Relaxed structures: Ba2LaRh

Films of Ba2LaRh with (100) faces were cut to different thicknesses. Each has the bulk's composition, and bare surfaces. Indices refer to the conventional cell of the ordered crystal (P4/nmm). The in-plane lattice was held at the bulk's, and all atoms relaxed.

Ba2LaRh (P4/nmm), relaxed in PBEsol:
{"group": "P4/nmm", "origin": 2, "cell": {"a": 4.095, "c": 18.958}, "sites": [["Ba", "2c", 0.25, 0.25, 0.2669], ["Ba", "2c", 0.25, 0.25, 0.9128], ["La", "2c", 0.25, 0.25, 0.5714], ["Rh", "2c", 0.25, 0.25, 0.4173]]}

Ba2LaRh (P4/nmm), relaxed in r2SCAN+rVV10:
{"group": "P4/nmm", "origin": 2, "cell": {"a": 4.131, "c": 19.821}, "sites": [["Ba", "2c", 0.25, 0.25, 0.274], ["Ba", "2c", 0.25, 0.25, 0.9093], ["La", "2c", 0.25, 0.25, 0.5683], ["Rh", "2c", 0.25, 0.25, 0.4197]]}

The (100) surface of Ba2LaRh (P4/nmm), 6.1 Å film, relaxed in r2SCAN:
12
Lattice="4.1633 0 0 0 19.9983 0 0 0 17.0971" pbc="T T F"
Ba 0 5.601 6.132
Rh 0 8.486 6.636
La 0 10.984 6.634
Ba 0 18.377 6.589
Ba 2.082 2.081 8.549
La 2.082 8.425 8.549
Rh 2.082 11.485 8.549
Ba 2.082 14.485 8.549
Rh 0 8.486 10.461
La 0 10.984 10.463
Ba 0 18.377 10.508
Ba 0 5.601 10.965

The (100) surface of Ba2LaRh (P4/nmm), 6.1 Å film, relaxed in PBEsol:
12
Lattice="4.0945 0 0 0 18.961 0 0 0 17.0971" pbc="T T F"
Ba 0 5.16 6.222
La 0 10.469 6.65
Ba 0 17.557 6.595
Rh 0 7.958 6.661
Ba 2.047 1.965 8.549
La 2.047 7.915 8.549
Rh 2.047 10.925 8.549
Ba 2.047 13.88 8.549
Rh 0 7.958 10.436
La 0 10.469 10.447
Ba 0 17.557 10.502
Ba 0 5.16 10.876

The (100) surface of Ba2LaRh (P4/nmm), 6.1 Å film, relaxed in r2SCAN+rVV10:
12
Lattice="4.1307 0 0 0 19.8184 0 0 0 17.0971" pbc="T T F"
Ba 0 5.538 6.128
Rh 0 8.386 6.643
La 0 10.897 6.632
Ba 0 18.228 6.597
Ba 2.065 2.082 8.549
La 2.065 8.33 8.549
Rh 2.065 11.383 8.549
Ba 2.065 14.373 8.549
Rh 0 8.386 10.454
La 0 10.897 10.465
Ba 0 18.228 10.5
Ba 0 5.538 10.969

The (100) surface of Ba2LaRh (P4/nmm), 8.2 Å film, relaxed in r2SCAN:
16
Lattice="4.1633 0 0 0 19.9983 0 0 0 19.1457" pbc="T T F"
Ba 0 19.295 6.094
La 0 10.566 6.458
Ba 0 5.272 6.63
Rh 0 7.993 7.1
Ba 2.082 14.41 7.844
Rh 2.082 11.388 8.094
La 2.082 8.424 8.911
Ba 2.082 1.981 9.241
Ba 0 18.018 9.905
La 0 11.574 10.235
Rh 0 8.61 11.051
Ba 0 5.588 11.302
Rh 2.082 12.006 12.046
Ba 2.082 14.726 12.515
La 2.082 9.432 12.688
Ba 2.082 0.704 13.052

The (100) surface of Ba2LaRh (P4/nmm), 8.2 Å film, relaxed in PBEsol:
16
Lattice="4.0945 0 0 0 18.961 0 0 0 19.1457" pbc="T T F"
Ba 0 18.168 6.186
La 0 10.168 6.513
Ba 0 4.863 6.737
Rh 0 7.596 7.012
Ba 2.047 13.833 7.915
Rh 2.047 10.877 8.196
La 2.047 7.914 8.85
Ba 2.047 1.801 9.142
Ba 0 17.16 10.004
La 0 11.047 10.295
Rh 0 8.084 10.95
Ba 0 5.129 11.23
Rh 2.047 11.365 12.134
Ba 2.047 14.098 12.409
La 2.047 8.793 12.633
Ba 2.047 0.793 12.96

The (100) surface of Ba2LaRh (P4/nmm), 8.2 Å film, relaxed in r2SCAN+rVV10:
16
Lattice="4.1307 0 0 0 19.8184 0 0 0 19.1457" pbc="T T F"
Ba 0 19.116 6.122
La 0 10.473 6.452
Ba 0 5.199 6.646
Rh 0 7.908 7.105
Ba 2.065 14.296 7.847
Rh 2.065 11.289 8.108
La 2.065 8.34 8.919
Ba 2.065 1.964 9.259
Ba 0 17.854 9.887
La 0 11.478 10.227
Rh 0 8.53 11.038
Ba 0 5.523 11.299
Rh 2.065 11.911 12.04
Ba 2.065 14.62 12.5
La 2.065 9.346 12.693
Ba 2.065 0.702 13.023

The (100) surface of Ba2LaRh (P4/nmm), 10.2 Å film, relaxed in r2SCAN:
20
Lattice="4.1633 0 0 0 19.9983 0 0 0 21.1942" pbc="T T F"
Ba 0 5.727 6.091
Ba 0 18.297 6.41
Rh 0 8.476 6.7
La 0 11.053 6.68
Ba 2.082 1.896 8.425
Rh 2.082 11.545 8.501
Ba 2.082 14.541 8.484
La 2.082 8.505 8.608
Ba 0 5.368 10.597
Rh 0 8.323 10.597
La 0 11.325 10.597
Ba 0 18.273 10.597
La 2.082 8.505 12.586
Rh 2.082 11.545 12.693
Ba 2.082 14.541 12.711
Ba 2.082 1.896 12.769
Rh 0 8.476 14.494
La 0 11.053 14.514
Ba 0 18.297 14.785
Ba 0 5.727 15.103

The (100) surface of Ba2LaRh (P4/nmm), 10.2 Å film, relaxed in PBEsol:
20
Lattice="4.0945 0 0 0 18.961 0 0 0 21.1942" pbc="T T F"
Ba 0 5.268 6.192
Ba 0 17.379 6.504
Rh 0 7.975 6.734
La 0 10.562 6.702
Ba 2.047 1.767 8.456
Rh 2.047 11.006 8.524
Ba 2.047 13.917 8.517
La 2.047 8.014 8.62
Ba 0 4.985 10.597
Rh 0 7.867 10.597
La 0 10.8 10.597
Ba 0 17.388 10.597
La 2.047 8.014 12.574
Ba 2.047 1.767 12.739
Rh 2.047 11.006 12.671
Ba 2.047 13.917 12.677
Rh 0 7.975 14.46
La 0 10.562 14.493
Ba 0 17.379 14.69
Ba 0 5.268 15.002

The (100) surface of Ba2LaRh (P4/nmm), 10.2 Å film, relaxed in r2SCAN+rVV10:
20
Lattice="4.1307 0 0 0 19.8184 0 0 0 21.1942" pbc="T T F"
Ba 0 5.656 6.113
Ba 0 18.138 6.434
Rh 0 8.374 6.714
La 0 10.975 6.682
Ba 2.065 1.884 8.446
Rh 2.065 11.446 8.512
Ba 2.065 14.426 8.509
La 2.065 8.418 8.611
Ba 0 5.31 10.597
Rh 0 8.246 10.597
La 0 11.23 10.597
Ba 0 18.116 10.597
La 2.065 8.418 12.583
Ba 2.065 1.884 12.748
Rh 2.065 11.446 12.682
Ba 2.065 14.426 12.686
Rh 0 8.374 14.48
La 0 10.975 14.512
Ba 0 18.138 14.76
Ba 0 5.656 15.081

The (100) surface of Ba2LaRh (P4/nmm), 12.3 Å film, relaxed in r2SCAN:
24
Lattice="4.1633 0 0 0 19.9983 0 0 0 23.2428" pbc="T T F"
Ba 0 5.688 6.136
Ba 0 18.237 6.385
La 0 10.936 6.581
Rh 0 8.28 6.832
Rh 2.082 11.482 8.348
Ba 2.082 14.469 8.329
Ba 2.082 1.878 8.369
La 2.082 8.484 8.717
La 0 11.324 10.51
Ba 0 18.219 10.515
Ba 0 5.406 10.567
Rh 0 8.34 10.73
Rh 2.082 11.658 12.513
Ba 2.082 1.779 12.728
La 2.082 8.674 12.733
Ba 2.082 14.592 12.675
La 0 11.514 14.526
Ba 0 5.529 14.914
Rh 0 8.517 14.895
Ba 0 18.12 14.874
Rh 2.082 11.718 16.41
La 2.082 9.062 16.662
Ba 2.082 1.761 16.858
Ba 2.082 14.31 17.107

The (100) surface of Ba2LaRh (P4/nmm), 12.3 Å film, relaxed in PBEsol:
24
Lattice="4.0945 0 0 0 18.961 0 0 0 23.2428" pbc="T T F"
Ba 0 5.23 6.242
Ba 0 17.366 6.486
La 0 10.468 6.624
Rh 0 7.848 6.842
Ba 2.047 1.74 8.443
Rh 2.047 10.962 8.411
Ba 2.047 13.865 8.388
La 2.047 8.005 8.719
La 0 10.811 10.53
Ba 0 5.022 10.614
Ba 0 17.309 10.566
Rh 0 7.878 10.721
Rh 2.047 11.083 12.521
Ba 2.047 13.939 12.628
Ba 2.047 1.652 12.677
La 2.047 8.15 12.713
La 0 10.956 14.524
Rh 0 7.999 14.832
Ba 0 17.221 14.8
Ba 0 5.096 14.854
Rh 2.047 11.113 16.401
La 2.047 8.493 16.619
Ba 2.047 1.595 16.756
Ba 2.047 13.731 17.001

The (100) surface of Ba2LaRh (P4/nmm), 12.3 Å film, relaxed in r2SCAN+rVV10:
24
Lattice="4.1307 0 0 0 19.8184 0 0 0 23.2428" pbc="T T F"
Ba 0 5.603 6.172
Ba 0 18.062 6.426
La 0 10.852 6.588
Rh 0 8.206 6.839
Ba 2.065 1.86 8.4
Rh 2.065 11.383 8.374
Ba 2.065 14.348 8.379
La 2.065 8.396 8.724
La 0 11.231 10.514
Ba 0 18.057 10.53
Ba 0 5.34 10.58
Rh 0 8.255 10.736
Rh 2.065 11.563 12.507
Ba 2.065 1.762 12.712
La 2.065 8.587 12.729
Ba 2.065 14.478 12.663
La 0 11.423 14.518
Ba 0 17.958 14.843
Ba 0 5.471 14.864
Rh 0 8.436 14.868
Rh 2.065 11.613 16.404
La 2.065 8.966 16.655
Ba 2.065 1.756 16.817
Ba 2.065 14.215 17.071
